Magnetic moments of Lu4Mn3O10 (I4/mmm)

The starting structure is that of Eu4Ti3O10 (I4/mmm), with Ti replaced by Mn, and Eu replaced by Lu.

Method
VASP relaxed the atoms and the lattice in PBE+U, with PBE PAW potentials (O, Mn_pv, Lu_3), a 520 eV cutoff, Gaussian smearing of 0.05 eV, U = 3.9 eV on Mn d and 6×6×6 k-points along the computed cell's own vectors. r2SCAN was run once at that geometry, with no U, from the same starting spins. The spins are collinear and spin–orbit coupling is left out, so no moment has an orbital part. An atom's moment is the part within a sphere round it, so the atoms' moments needn't add up to the cell's. In a test, such moments on V to Ni lay typically 0.2 to 0.4 μB from measured ordered moments. In a test, a search of spin orders like the one below ended with antiparallel spins for three in four known antiferromagnets, and with parallel ones for seven in eight ferromagnets.

Computing times, on virtual CPUs of a shared Intel Xeon server
Method | k-points | Work | Runs | Total CPU time
PBE+U (VASP) | 6×6×6 | 1 cell of 17 atoms, relaxed | 6 | 5.4 h
r2SCAN (VASP) | 6×6×6 | 1 cell of 17 atoms, fixed geometry | 1 | 84 min
A total includes any relaxation, mostly from another method's geometry, and further runs for band edges, spin states, other properties or references, whose cells and meshes can differ.

A machine-learned potential finds that the relaxed structure, once disturbed, distorts and gains about 320 meV per atom or more. With the Lu_3 pseudopotential, Lu's bonds to O and F come out up to about 1% shorter than in all-electron runs with the same functional, and volumes up to 4% smaller. In a metal, r2SCAN tends to overstate moments. The PBE+U formation energy is against the pure elements, each relaxed by the same method but with no U on Mn. It includes the fitted corrections of Wang et al. (2021) that the Materials Project uses: −0.687 eV for each O and −1.668 eV for each Mn. In a test on known compounds, such values lay typically 0.05 eV per atom from measured enthalpies, and over 0.18 in one case of ten. It doesn't show whether the crystal is stable against other compounds.

Structure
The crystal is tetragonal, I4/mmm (No. 139), with a = 3.854 Å, c = 27.298 Å. These and the sites are of the conventional cell, and the computed one has 17 atoms.

Element | Site | Position | Spin moment in PBE+U (μB) | Spin moment in r2SCAN (μB)
O | 4e | 0, 0, 0.2239 | 0.03 | 0.05
O | 8g | 0, 1/2, 0.1484 | 0.00 | 0.04
O | 4e | 0, 0, 0.0723 | 0.02 | 0.05
O | 4c | 0, 1/2, 0 | 0.01 | 0.05
Mn | 4e | 0, 0, 0.1468 | 4.09 | 3.94
Mn | 2a | 0, 0, 0 | 4.10 | 3.91
Lu | 4e | 0, 0, 0.2997 | 0.02 | 0.02
Lu | 4e | 0, 0, 0.4353 | 0.03 | 0.03

Results
Net spin moment of the 17-atom cell: PBE+U gives 12.95 μB, r2SCAN gives 12.84 μB
Formation energy: PBE+U gives −2.809 eV/atom
Volume: PBE+U gives 11.93 Å³ per atom

In PBE+U the state given has parallel spins, and no gap or one of under 0.1 eV. Its spins started with sizes of 5 μB on Mn. The crystal was first relaxed from a start with parallel spins, and two other patterns of signs were then tried at that geometry. The first state is the one given. The nearest other had antiparallel spins that don't cancel, with a net moment of 4.31 μB for this cell, and lay 24 meV per atom of Mn above it. An order that wasn't tried may lie lower. The relaxation kept the symmetry of the atoms and their starting spins. Any distortions of under 0.02 Å were then averaged out.